CdCuO2 (I-42d)

CdCuO2 was derived from CdZnO2 (I-42d) by replacing Zn by Cu.

Method
r2SCAN: meta-GGA DFT (VASP), gave the structure
PBEsol: plane-wave DFT (VASP), relaxed for itself
MACE-MPA-0: machine-learned potential, relaxed for itself

Computing times, on virtual CPUs of a shared Intel Xeon server
Method | k-points | One run
r2SCAN (VASP) | 11×11×11 | not given
r2SCAN (GPAW) | 11×11×11 | 12 min on 8 CPUs
PBEsol (VASP) | 11×11×11 | not given
r2SCAN-L (VASP) | 11×11×11 | not given
HSE06 (VASP) | 6×6×6 | not given
MACE-MPA-0 | n/a | under 1 s on 1 CPU
One run is the wall time to compute the 8-atom cell from scratch, at fixed geometry with those k-points, plus any analysis of its bands, orbitals and charges, which differs between methods.

A machine-learned potential finds that this structure, once disturbed, distorts and gains at least 77 meV per atom. r2SCAN tends to overstate a metal's moments. The density of states is a broadened average over interpolated bands, and can be 20% or more from the value at the Fermi level itself. Bulk CdCuO2 was computed with parallel spins. At its relaxed geometry under PBEsol, one antiparallel start ends about 30 meV per magnetic atom higher, and no other order was tried.

Structure
The crystal is tetragonal (I-42d). Its primitive cell in JSON:
{"lattice_angstrom": [[-2.3692, 2.3692, 4.884], [2.3692, -2.3692, 4.884], [2.3692, 2.3692, -4.884]], "species": ["O", "O", "O", "O", "Cu", "Cu", "Cd", "Cd"], "fractional": [[0.5763, 0.625, 0.4513], [0.375, 0.8263, 0.9513], [0.1737, 0.125, 0.5487], [0.875, 0.4237, 0.0487], [0.25, 0.75, 0.5], [0.5, 0.5, 0.0], [0.75, 0.25, 0.5], [0.0, 0.0, 0.0]]}

Properties
Property | r2SCAN | PBEsol | MACE-MPA-0
Formation energy (eV/atom) | −0.819 | −0.685 | −0.801
Spin moment per atom (μB) | 0.25 | 0.23 | n/a
Volume per atom (Å³) | 13.71 | 13.55 | 14.16
Density of states at E_F (states/eV per atom) | 0.37 | 0.53 | n/a

It has no band gap in r2SCAN, and the states at the Fermi level are mainly Cu d and O p.

Stability
At 0 K, MACE-MPA-0 finds almost no stiffness against one strain.